Computed properties of AgCuIn4 (P4/mmm)

This crystal was built from AgCuGa4 (P4/mmm) by replacing Ga by In.

How was it computed?
The geometry is from r2SCAN (our DFT code, 500 eV cutoff) under symmetry constraints. Values from the hybrid HSE06 (our DFT code), PBEsol (our DFT code) and the machine-learned potential MACE-MPA-0 follow a separate relaxation.

Computing times, on virtual CPUs of a shared AMD EPYC server
Method | k-points | One run
r2SCAN (our DFT code) | 9×9×6 | 70 s on 1 CPU
PBEsol (our DFT code) | 9×9×6 | 37 s on 1 CPU
rMGGAC (VASP) | 9×9×6 | not given
r2SCAN+D3(BJ) (our DFT code) | 9×9×6 | 32 s on 1 CPU
HSE06 (our DFT code) | 7×7×5 | 41 s on 4 CPUs
MACE-MPA-0 | n/a | under 1 s on 1 CPU
One run is the wall time to compute the 6-atom cell from scratch, at fixed geometry with those k-points, plus any analysis of its bands, orbitals and charges, which differs between methods.

HSE06 tends to make a metal's bands too wide and its moments too large, so a GGA is often nearer to measurement. The density of states is a broadened average over interpolated bands, and can be 20% or more from the value at the Fermi level itself.

Where are the atoms?
data_AgCuIn4
_symmetry_space_group_name_H-M 'P4/mmm'
_symmetry_Int_Tables_number 123
_cell_length_a 4.513
_cell_length_b 4.513
_cell_length_c 6.604
_cell_angle_alpha 90
_cell_angle_beta 90
_cell_angle_gamma 90
loop_
_atom_site_label
_atom_site_fract_x
_atom_site_fract_y
_atom_site_fract_z
Cu1 0 0 0
In1 0 0.5 0.2353
Ag1 0.5 0.5 0.5

What does the calculation predict?
Property | Method and value
Formation energy (eV/atom) | r2SCAN gives −0.063, HSE06 gives −0.040, PBEsol gives −0.027, MACE-MPA-0 gives −0.017
Volume per atom (Å³) | r2SCAN gives 22.42, HSE06 gives 22.84, PBEsol gives 21.96, MACE-MPA-0 gives 23.59
Bulk modulus (GPa) | HSE06 gives 55, PBEsol gives 64, MACE-MPA-0 gives 49
Density of states at E_F (states/eV per atom) | r2SCAN gives 0.33, HSE06 gives 0.31, PBEsol gives 0.35
Shear modulus (GPa) | PBEsol gives 25, MACE-MPA-0 gives 16
Debye temperature from elasticity (K) | PBEsol gives 211, MACE-MPA-0 gives 173
Highest phonon at Γ (cm⁻¹) | r2SCAN gives 164, HSE06 gives 160, PBEsol gives 167, MACE-MPA-0 gives 135

It has no band gap in r2SCAN, and the states at the Fermi level are mainly In p and In s. It has none in HSE06 either.

What is known of its stability?
At 0 K, r2SCAN finds no imaginary vibration at the zone centre.